Crystal record: Bi4SeS3Cl4 (Pm)

Bi4SeS3Cl4 was derived from BiSCl (Pnma) by replacing 25% of the S by Se in an ordered pattern.

PBE+D3(BJ): plane-wave DFT (Quantum ESPRESSO), gave the structure
HSE06@PBE: hybrid DFT (GPAW), at the PBE+D3(BJ) geometry
LDA: plane-wave DFT (GPAW), at the PBE+D3(BJ) geometry

Computing times, on virtual CPUs of a shared server
Method | k-points | One run
PBE+D3(BJ) (Quantum ESPRESSO) | 4×7×3 | not given
LDA (GPAW) | 4×7×3 | 6.1 min on 2 CPUs
HSE06@PBE (GPAW) | 2×4×2 | 3.9 min on 4 CPUs
One run is the wall time to compute the 12-atom cell from scratch, at fixed geometry with those k-points, plus any analysis of its bands, orbitals and charges, which differs between methods.

The HSE06@PBE k-mesh misses a band edge, which was reached by a step of 0.12 eV along the PBE+D3(BJ) bands. Spin-orbit coupling is left out of the properties listed below, though the crystal holds Bi. The formation energy's elemental references include the S8 molecule. In PBE+D3(BJ), the conduction edge lies off the points of symmetry and was only roughly located, which at times puts the electron mass 10% or more off.

data_Bi4SeS3Cl4
_symmetry_space_group_name_H-M 'Pm'
_symmetry_Int_Tables_number 6
_cell_length_a 7.725
_cell_length_b 3.999
_cell_length_c 10.042
_cell_angle_alpha 90
_cell_angle_beta 90.7
_cell_angle_gamma 90
loop_
_atom_site_label
_atom_site_fract_x
_atom_site_fract_y
_atom_site_fract_z
Se1 0.1961 0.5 0.9496
S1 0.319 0 0.4474
S2 0.6797 0.5 0.5509
S3 0.8167 0 0.0471
Cl1 0.0162 0 0.6913
Cl2 0.4857 0.5 0.1971
Cl3 0.5192 0 0.8019
Cl4 0.9732 0.5 0.3123
Bi1 0.1374 0 0.1411
Bi2 0.8555 0.5 0.8649
Bi3 0.6451 0 0.3688
Bi4 0.3561 0.5 0.6277

Property | PBE+D3(BJ) | HSE06@PBE | LDA
Band gap (eV) | 1.71 | 2.32 | 1.55
Formation energy (eV/atom) | −0.778 | n/a | n/a
Volume per atom (Å³) | 25.85 | n/a | n/a
Harmonic-mean electron mass (m_e) | 0.465 | n/a | 0.442

In PBE+D3(BJ) the gap is indirect; the valence edge is mainly S p and Se p; the conduction edge is mainly Bi p. The machine-learned potential MACE-MPA-0+D3(BJ) has no result, as it relaxes the crystal to another structure.